Magnetic moments of Sr11Eu3Sn3P12 (R3)

The starting structure is that of Sr14Sn3As12 (R3), with the Sr on one of its sites replaced by Eu, and As replaced by P.

Method
VASP relaxed the atoms and the lattice in PBE+U, with PBE PAW potentials (P, Sr_sv, Sn_d, Eu), a 520 eV cutoff, Gaussian smearing of 0.1 eV, U = 6 eV on Eu f and 3×3×3 k-points along the computed cell's own vectors. The spins are collinear and spin–orbit coupling is left out, so no moment has an orbital part. An atom's moment is the part within a sphere round it, so the atoms' moments needn't add up to the cell's. In a test, a search of spin orders like the one below ended with antiparallel spins for three in four known antiferromagnets, and with parallel ones for seven in eight ferromagnets.

Computing times, on virtual CPUs of a shared server
Method | k-points | Work | Runs | Total CPU time
PBE+U (VASP) | 3×3×3 | 1 cell of 29 atoms, relaxed | 4 | 6.5 h
A total includes any relaxation, mostly from another method's geometry, and further runs for band edges, spin states, other properties or references, whose cells and meshes can differ.

The PBE+U formation energy is against the pure elements, each relaxed by the same method, and has no fitted corrections. In a test on known compounds, such values lay typically 0.05 eV per atom from measured enthalpies, and over 0.18 in one case of ten. It doesn't show whether the crystal is stable against other compounds.

Results
Property | Method and value
Net spin moment of the 29-atom cell | PBE+U gives 21.00 μB
Formation energy | PBE+U gives −0.981 eV/atom
Volume | PBE+U gives 28.02 Å³ per atom

In PBE+U the state given has parallel spins, and a gap at the computed k-points. Its spins started with sizes of 7 μB on Eu. The crystal was first relaxed from a start with parallel spins, and one other pattern of signs was then tried at that geometry. The first state is the one given. The other had antiparallel spins that don't cancel, with a net moment of 7.00 μB for this cell, and lay within 1 meV per atom of Eu of it, above or below. So small a difference leaves the true order open. The relaxation kept the symmetry of the atoms and their starting spins. Any distortions of under 0.02 Å were then averaged out.

Structure
The crystal is trigonal (R3). Its 29-atom cell in fractional coordinates:
a, b, c = 9.349, 9.349, 9.349 Å; α, β, γ = 86.48°, 86.48°, 86.48°
P 0.3302 0.5882 0.702
P 0.702 0.3302 0.5882
P 0.5882 0.702 0.3302
P 0.9679 0.8592 0.5876
P 0.5876 0.9679 0.8592
P 0.8592 0.5876 0.9679
P 0.3414 0.084 0.4702
P 0.4702 0.3414 0.084
P 0.084 0.4702 0.3414
P 0.2213 0.8544 0.0958
P 0.0958 0.2213 0.8544
P 0.8544 0.0958 0.2213
Sr 0.2731 0.777 0.4109
Sr 0.4109 0.2731 0.777
Sr 0.777 0.4109 0.2731
Sr 0.5359 0.6532 0.9961
Sr 0.9961 0.5359 0.6532
Sr 0.6532 0.9961 0.5359
Sr 0.2722 0.9079 0.7643
Sr 0.7643 0.2722 0.9079
Sr 0.9079 0.7643 0.2722
Sr 0.1866 0.1866 0.1866
Sr 0.3991 0.3991 0.3991
Sn 0.9992 0.9992 0.9992
Sn 0.8329 0.8329 0.8329
Sn 0.6081 0.6081 0.6081
Eu 0.5409 0.0241 0.1711
Eu 0.1711 0.5409 0.0241
Eu 0.0241 0.1711 0.5409

Spin moments in μB, in the same order of atoms:
PBE+U: −0.01 −0.01 −0.01 −0.01 −0.01 −0.01 −0.02 −0.02 −0.02 −0.02 −0.02 −0.02 0.00 0.00 0.00 0.00 0.00 0.00 0.00 0.00 0.00 0.00 0.00 0.00 0.00 0.00 6.73 6.73 6.73